Relaxed structures: LiAuB2C2

In LiAuB2C2, every Li atom was replaced by Ag or In. Each began in the structure of LiAuB2C2, and the atoms and the lattice relaxed within its symmetry.

LiAuB2C2 (P-3m1), unstable to distortion according to a learned potential, relaxed in rev-vdW-DF2 (Quantum ESPRESSO):
{"group": "P-3m1", "cell": {"a": 2.723, "c": 9.737}, "sites": [["Au", "1a", 0, 0, 0], ["B", "2d", "1/3", "2/3", 0.3195], ["C", "2d", "1/3", "2/3", 0.6743], ["Li", "1b", 0, 0, 0.5]]}

InAuB2C2 (P-3m1), unstable to distortion according to a learned potential, relaxed in rev-vdW-DF2 (Quantum ESPRESSO):
{"group": "P-3m1", "cell": {"a": 2.811, "c": 10.142}, "sites": [["Au", "1a", 0, 0, 0], ["B", "2d", "1/3", "2/3", 0.2355], ["C", "2d", "1/3", "2/3", 0.7611], ["In", "1b", 0, 0, 0.5]]}

InAuB2C2 (P-3m1), held on the lattice of LiAuB2C2, relaxed in rev-vdW-DF2 (Quantum ESPRESSO):
{"group": "P-3m1", "cell": {"a": 2.723, "c": 9.737}, "sites": [["Au", "1a", 0, 0, 0], ["B", "2d", "1/3", "2/3", 0.2399], ["C", "2d", "1/3", "2/3", 0.7554], ["In", "1b", 0, 0, 0.5]]}
